Orthorhombic Ta3Nb3Ir2 from first principles

This crystal was modelled from Ti3Nb3Ir2 (Pmm2) by replacing Ti by Ta.

How was it computed?
Structure relaxed by r2SCAN in our DFT code. Relaxed separately: PBEsol (our DFT code).

Computing times, on virtual CPUs of a shared AMD EPYC server
Method | k-points | One run
r2SCAN (our DFT code) | 8×8×8 | 3 min on 1 CPU
PBEsol (our DFT code) | 8×8×8 | 76 s on 1 CPU
OFR2 (VASP) | 8×8×8 | not given
LAK (VASP) | 8×8×8 | not given
HSE06 (our DFT code) | 7×7×7 | 1.9 min on 8 CPUs
One run is the wall time to compute the 8-atom cell from scratch, at fixed geometry with those k-points, plus any analysis of its bands, orbitals and charges, which differs between methods.

The resistivity is only the part that phonons cause in a perfect, ordered crystal, by the Boltzmann equation with harmonic phonons and no thermal expansion. In tests, half of 74 compounds measured 1.1 to 2 times r2SCAN's value, or 1.2 to 2.1 times PBEsol's, in part from their defects. A quarter measured more, carbides often several times as much, and a few about a third less than was computed. Spin-orbit coupling is left out, and can matter with Ir or Ta: in tests with Ta, W, Re, Ir and Pt, leaving it out put the resistivity 4 to 36% low. The mean over directions is the inverse of the mean conductivity, and is near a polycrystal's value.

Where are the atoms?
The crystal is orthorhombic, Pmm2 (No. 25), with a = 5.120 Å, b = 5.170 Å, c = 5.145 Å. Its sites are Ta 1a (0, 0, 0.999), 2h (1/2, 0.250, 3/4); Nb 1a (0, 0, 0.500), 2f (0.250, 1/2, 0.249); Ir 1c (1/2, 0, 0.248), 1b (0, 1/2, 0.751).

What does the calculation predict?
Method | Formation energy (eV/atom) | Volume per atom (Å³) | Resistivity from phonons at 300 K (mean over directions), in μΩ cm | Bulk modulus (GPa)
r2SCAN | −0.514 | 17.02 | 22.1 | n/a
PBEsol | −0.455 | 16.71 | 32.4 | 251

It has no band gap in r2SCAN, and the states at the Fermi level are mainly Nb d and Ta d. It has none in HSE06 either.

What is known of its stability?
At 0 K, r2SCAN finds no imaginary vibration in a supercell of 64 atoms.